Orthorhombic MgAg2SiTe4 from first principles

MgAg2SiTe4 was built from MgAg2GeTe4 (I-4; itself made from Cu2ZnGeTe4 by substitution) by replacing Ge by Si, then rearranging the Si and Ag atoms into a pattern of space group Aem2.

The geometry is from PBEsol (VASP, 450 eV cutoff) under symmetry constraints. Values from the machine-learned potential SevenNet-0 follow a separate relaxation.

Computing times, on virtual CPUs of a shared server
Method | k-points | One run
PBEsol (VASP) | 5×5×4 | 3.6 min on 8 CPUs
SevenNet-0 | n/a | under 1 s on 1 CPU
One run is the wall time to compute the 16-atom cell from scratch, at fixed geometry with those k-points, plus any analysis of its bands, orbitals and charges, which differs between methods.

Method | Formation energy (eV/atom) | Volume per atom (Å³) | Bulk modulus (GPa)
PBEsol | −0.155 | 30.57 | n/a
SevenNet-0 | −0.243 | 32.32 | 35

It has no band gap in PBEsol.

At 0 K, SevenNet-0 finds no imaginary vibration at the zone centre. In PBEsol another ordering, of space group I-4, lies 70 meV/atom lower.

The crystal is orthorhombic (Aem2). Its primitive cell in extended XYZ format, in Å:
16
Lattice="3.1408 3.143 -6.2902 3.1408 3.143 6.2902 6.1887 -6.1843 0" pbc="T T T"
Mg 6.229 -3.084 3.144
Mg 6.241 3.186 3.144
Si 3.141 3.143 0.145
Si 3.141 3.143 -6.145
Ag 6.235 0.051 6.128
Ag 6.235 0.051 -0.162
Ag 2.985 0.158 3.136
Ag 9.485 -0.056 3.136
Te 1.577 1.565 -1.281
Te 7.746 1.682 -1.716
Te 10.893 -1.463 -1.281
Te 4.725 -1.581 -1.716
Te 4.615 1.611 1.507
Te 7.796 -1.569 -4.783
Te 7.856 -1.509 1.507
Te 4.674 1.67 -4.783

Mg has 4 Te at 2.71 to 2.85 Å; Si has 4 Te at 2.52 to 2.64 Å; Ag has 4 Te at 2.70 to 2.80 Å.